Cu2ZnCl6 (C2/m)

This crystal was built from Mg2ZnCl6 (C2/m; itself made from MgCl2 by substitution) by replacing Mg by Cu.

How was it computed?
PBE+D3(BJ): plane-wave DFT (VASP), gave the structure

Computing times, on virtual CPUs of a shared server
Method | k-points | One run
PBE+D3(BJ) (VASP) | 7×7×6 | 2 min on 16 CPUs
One run is the wall time to compute the 9-atom cell from scratch, at fixed geometry with those k-points, plus any analysis of its bands, orbitals and charges, which differs between methods.

A machine-learned potential finds that this structure, once disturbed, distorts and gains at least 21 meV per atom. The density of states is a broadened average over interpolated bands, and can be 20% or more from the value at the Fermi level itself. PBE+D3(BJ) often misses the gap of magnetic compounds like this one. The spins were started parallel, and another order may lie lower.

Where are the atoms?
The crystal is monoclinic (C2/m). Its primitive cell in POSCAR format:
Cu2ZnCl6
1.0
-5.4391 -0.9052 2.8399
5.4391 -0.9052 2.8399
0 5.933 0.1878
Cu Cl Zn
2 6 1
Direct
0.6621 0.3379 0
0.3379 0.6621 0
0.7446 0.7446 0.2455
0.2554 0.2554 0.7545
0.4183 0.0868 0.233
0.9132 0.5817 0.767
0.0868 0.4183 0.233
0.5817 0.9132 0.767
0 0 0

What does the calculation predict?
Method | Formation energy (eV/atom) | Spin moment per atom (μB) | Volume per atom (Å³) | Density of states at E_F (states/eV per atom)
PBE+D3(BJ) | −0.723 | 0.22 | 20.57 | 0.56

It has no band gap in PBE+D3(BJ), and the states at the Fermi level are mainly Cu d and Cl p. Local-orbital optB88-vdW in the program SIESTA disagrees on the density of states at E_F, giving 0.88 states/eV per atom.